Relaxed structures: V5Ni

Biaxial strain was applied to V5Ni in the (001) plane. Positive strain is tensile. Indices refer to the conventional cell of the ordered crystal (P2/m). On the cubic axes of the simpler crystal in which V and Ni aren't told apart, (001) is of the type {110}. The atoms and the rest of the lattice relaxed, so that the only stress is the imposed one.

V5Ni (P2/m), relaxed in HSE06 (our DFT code):
{"group": "P2/m", "cell": {"a": 2.98, "b": 4.164, "c": 6.234, "beta": 103.72}, "sites": [["Ni", "1e", 0.5, 0.5, 0], ["V", "1a", 0, 0, 0], ["V", "2m", 0.3344, 0, 0.6697], ["V", "2n", 0.1657, 0.5, 0.3307]]}

V5Ni (P2/m), relaxed in LDA (CP2K):
{"group": "P2/m", "cell": {"a": 2.942, "b": 4.115, "c": 6.152, "beta": 103.83}, "sites": [["Ni", "1e", 0.5, 0.5, 0], ["V", "1a", 0, 0, 0], ["V", "2m", 0.335, 0, 0.6699], ["V", "2n", 0.1651, 0.5, 0.3302]]}

V5Ni (P2/m), +0.5% biaxial strain in the (001) plane, relaxed in r2SCAN (our DFT code):
{"group": "P2/m", "cell": {"a": 3.011, "b": 4.201, "c": 6.233, "beta": 103.95}, "sites": [["Ni", "1e", 0.5, 0.5, 0], ["V", "1a", 0, 0, 0], ["V", "2m", 0.3346, 0, 0.6696], ["V", "2n", 0.1652, 0.5, 0.3303]]}

V5Ni (P2/m), +0.5% biaxial strain in the (001) plane, relaxed in PBEsol (our DFT code) (doubtful: it relaxed to a cell whose proportions differ from the given one's by over 8%):
{"group": "P2/m", "cell": {"a": 2.993, "b": 4.169, "c": 6.199, "beta": 103.96}, "sites": [["Ni", "1e", 0.5, 0.5, 0], ["V", "1a", 0, 0, 0], ["V", "2m", 0.3349, 0, 0.6696], ["V", "2n", 0.1654, 0.5, 0.3309]]}

V5Ni (P2/m), +0.5% biaxial strain in the (001) plane, relaxed in BEEF-vdW (VASP):
{"group": "P2/m", "cell": {"a": 3.035, "b": 4.23, "c": 6.288, "beta": 103.95}, "sites": [["Ni", "1e", 0.5, 0.5, 0], ["V", "1a", 0, 0, 0], ["V", "2m", 0.3345, 0, 0.669], ["V", "2n", 0.1657, 0.5, 0.3315]]}

V5Ni (P2/m), +0.5% biaxial strain in the (001) plane, relaxed in r2SCAN+rVV10 (our DFT code):
{"group": "P2/m", "cell": {"a": 3.003, "b": 4.192, "c": 6.217, "beta": 103.96}, "sites": [["Ni", "1e", 0.5, 0.5, 0], ["V", "1a", 0, 0, 0], ["V", "2m", 0.3347, 0, 0.6696], ["V", "2n", 0.1651, 0.5, 0.3302]]}

V5Ni (P2/m), +0.5% biaxial strain in the (001) plane, relaxed in HSE06 (our DFT code):
{"group": "P2/m", "cell": {"a": 2.995, "b": 4.184, "c": 6.2, "beta": 103.87}, "sites": [["Ni", "1e", 0.5, 0.5, 0], ["V", "1a", 0, 0, 0], ["V", "2m", 0.3342, 0, 0.6695], ["V", "2n", 0.1658, 0.5, 0.3307]]}

V5Ni (P2/m), +1% biaxial strain in the (001) plane, relaxed in r2SCAN (our DFT code):
{"group": "P2/m", "cell": {"a": 3.026, "b": 4.222, "c": 6.201, "beta": 104.09}, "sites": [["Ni", "1e", 0.5, 0.5, 0], ["V", "1a", 0, 0, 0], ["V", "2m", 0.3345, 0, 0.6694], ["V", "2n", 0.1652, 0.5, 0.3304]]}

V5Ni (P2/m), +1% biaxial strain in the (001) plane, relaxed in PBEsol (our DFT code) (doubtful: it relaxed to a cell whose proportions differ from the given one's by over 8%):
{"group": "P2/m", "cell": {"a": 3.008, "b": 4.19, "c": 6.169, "beta": 104.1}, "sites": [["Ni", "1e", 0.5, 0.5, 0], ["V", "1a", 0, 0, 0], ["V", "2m", 0.3348, 0, 0.6695], ["V", "2n", 0.1655, 0.5, 0.331]]}

V5Ni (P2/m), +1% biaxial strain in the (001) plane, relaxed in BEEF-vdW (VASP):
{"group": "P2/m", "cell": {"a": 3.05, "b": 4.251, "c": 6.258, "beta": 104.09}, "sites": [["Ni", "1e", 0.5, 0.5, 0], ["V", "1a", 0, 0, 0], ["V", "2m", 0.3345, 0, 0.6689], ["V", "2n", 0.1658, 0.5, 0.3316]]}

V5Ni (P2/m), +1% biaxial strain in the (001) plane, relaxed in r2SCAN+rVV10 (our DFT code):
{"group": "P2/m", "cell": {"a": 3.018, "b": 4.213, "c": 6.185, "beta": 104.1}, "sites": [["Ni", "1e", 0.5, 0.5, 0], ["V", "1a", 0, 0, 0], ["V", "2m", 0.3346, 0, 0.6694], ["V", "2n", 0.1651, 0.5, 0.3303]]}

V5Ni (P2/m), +1% biaxial strain in the (001) plane, relaxed in HSE06 (our DFT code):
{"group": "P2/m", "cell": {"a": 3.01, "b": 4.205, "c": 6.158, "beta": 104.04}, "sites": [["Ni", "1e", 0.5, 0.5, 0], ["V", "1a", 0, 0, 0], ["V", "2m", 0.334, 0, 0.6691], ["V", "2n", 0.166, 0.5, 0.3311]]}

V5Ni (P2/m), +1% biaxial strain in the (001) plane, relaxed in HISS (our DFT code):
{"group": "P2/m", "cell": {"a": 3.033, "b": 4.03, "c": 6.344, "beta": 103.71}, "sites": [["Ni", "1e", 0.5, 0.5, 0], ["V", "1a", 0, 0, 0], ["V", "2m", 0.3365, 0, 0.6733], ["V", "2n", 0.1662, 0.5, 0.3321]]}

V5Ni (P2/m), +1.5% biaxial strain in the (001) plane, relaxed in r2SCAN (our DFT code):
{"group": "P2/m", "cell": {"a": 3.041, "b": 4.243, "c": 6.17, "beta": 104.24}, "sites": [["Ni", "1e", 0.5, 0.5, 0], ["V", "1a", 0, 0, 0], ["V", "2m", 0.3344, 0, 0.6691], ["V", "2n", 0.1652, 0.5, 0.3305]]}

V5Ni (P2/m), +1.5% biaxial strain in the (001) plane, relaxed in PBEsol (our DFT code) (doubtful: it relaxed to a cell whose proportions differ from the given one's by over 8%):
{"group": "P2/m", "cell": {"a": 3.023, "b": 4.21, "c": 6.14, "beta": 104.23}, "sites": [["Ni", "1e", 0.5, 0.5, 0], ["V", "1a", 0, 0, 0], ["V", "2m", 0.3347, 0, 0.6694], ["V", "2n", 0.1656, 0.5, 0.3311]]}

V5Ni (P2/m), +1.5% biaxial strain in the (001) plane, relaxed in BEEF-vdW (VASP):
{"group": "P2/m", "cell": {"a": 3.065, "b": 4.272, "c": 6.229, "beta": 104.23}, "sites": [["Ni", "1e", 0.5, 0.5, 0], ["V", "1a", 0, 0, 0], ["V", "2m", 0.3344, 0, 0.6687], ["V", "2n", 0.1659, 0.5, 0.3317]]}

V5Ni (P2/m), +1.5% biaxial strain in the (001) plane, relaxed in r2SCAN+rVV10 (our DFT code):
{"group": "P2/m", "cell": {"a": 3.033, "b": 4.234, "c": 6.155, "beta": 104.28}, "sites": [["Ni", "1e", 0.5, 0.5, 0], ["V", "1a", 0, 0, 0], ["V", "2m", 0.3347, 0, 0.6692], ["V", "2n", 0.1652, 0.5, 0.3303]]}

V5Ni (P2/m), +1.5% biaxial strain in the (001) plane, relaxed in HSE06 (our DFT code):
{"group": "P2/m", "cell": {"a": 3.025, "b": 4.225, "c": 6.117, "beta": 104.22}, "sites": [["Ni", "1e", 0.5, 0.5, 0], ["V", "1a", 0, 0, 0], ["V", "2m", 0.3337, 0, 0.6684], ["V", "2n", 0.1662, 0.5, 0.3316]]}

V5Ni (P2/m), +1.5% biaxial strain in the (001) plane, relaxed in HISS (our DFT code):
{"group": "P2/m", "cell": {"a": 3.048, "b": 4.05, "c": 6.314, "beta": 103.98}, "sites": [["Ni", "1e", 0.5, 0.5, 0], ["V", "1a", 0, 0, 0], ["V", "2m", 0.3361, 0, 0.6729], ["V", "2n", 0.1662, 0.5, 0.3322]]}

V5Ni (P2/m), +1.5% biaxial strain in the (001) plane, relaxed in LDA (CP2K):
{"group": "P2/m", "cell": {"a": 2.986, "b": 4.177, "c": 6.061, "beta": 104.24}, "sites": [["Ni", "1e", 0.5, 0.5, 0], ["V", "1a", 0, 0, 0], ["V", "2m", 0.3349, 0, 0.6696], ["V", "2n", 0.1653, 0.5, 0.3305]]}

V5Ni (P2/m), +1.5% biaxial strain in the (001) plane, other dimensions held, relaxed in r2SCAN (our DFT code):
{"group": "P2/m", "cell": {"a": 3.041, "b": 4.243, "c": 6.272, "beta": 104.04}, "sites": [["Ni", "1e", 0.5, 0.5, 0], ["V", "1a", 0, 0, 0], ["V", "2m", 0.3348, 0, 0.6694], ["V", "2n", 0.1652, 0.5, 0.3305]]}

V5Ni (P2/m), +1.5% biaxial strain in the (001) plane, other dimensions held, relaxed in PBEsol (our DFT code) (doubtful: it relaxed to a cell whose proportions differ from the given one's by over 8%):
{"group": "P2/m", "cell": {"a": 3.023, "b": 4.21, "c": 6.234, "beta": 104.0}, "sites": [["Ni", "1e", 0.5, 0.5, 0], ["V", "1a", 0, 0, 0], ["V", "2m", 0.3348, 0, 0.6695], ["V", "2n", 0.1655, 0.5, 0.3311]]}

V5Ni (P2/m), +1.5% biaxial strain in the (001) plane, other dimensions held, relaxed in BEEF-vdW (VASP):
{"group": "Cmmm", "cell": {"a": 3.065, "b": 12.272, "c": 4.272}, "sites": [["Ni", "2c", 0, 0.5, 0.5], ["V", "2a", 0, 0, 0], ["V", "4i", 0, 0.3344, 0], ["V", "4j", 0, 0.1659, 0.5]]}

V5Ni (P2/m), +1.5% biaxial strain in the (001) plane, other dimensions held, relaxed in r2SCAN+rVV10 (our DFT code):
{"group": "P2/m", "cell": {"a": 3.033, "b": 4.234, "c": 6.255, "beta": 104.05}, "sites": [["Ni", "1e", 0.5, 0.5, 0], ["V", "1a", 0, 0, 0], ["V", "2m", 0.3348, 0, 0.6694], ["V", "2n", 0.1652, 0.5, 0.3304]]}

V5Ni (P2/m), +1.5% biaxial strain in the (001) plane, other dimensions held, relaxed in HSE06 (our DFT code):
{"group": "P2/m", "cell": {"a": 3.025, "b": 4.225, "c": 6.242, "beta": 103.99}, "sites": [["Ni", "1e", 0.5, 0.5, 0], ["V", "1a", 0, 0, 0], ["V", "2m", 0.3343, 0, 0.6693], ["V", "2n", 0.1659, 0.5, 0.3311]]}

V5Ni (P2/m), +1.5% biaxial strain in the (001) plane, other dimensions held, relaxed in HISS (our DFT code):
{"group": "P2/m", "cell": {"a": 3.048, "b": 4.05, "c": 6.421, "beta": 103.66}, "sites": [["Ni", "1e", 0.5, 0.5, 0], ["V", "1a", 0, 0, 0], ["V", "2m", 0.3364, 0, 0.6738], ["V", "2n", 0.1664, 0.5, 0.3324]]}
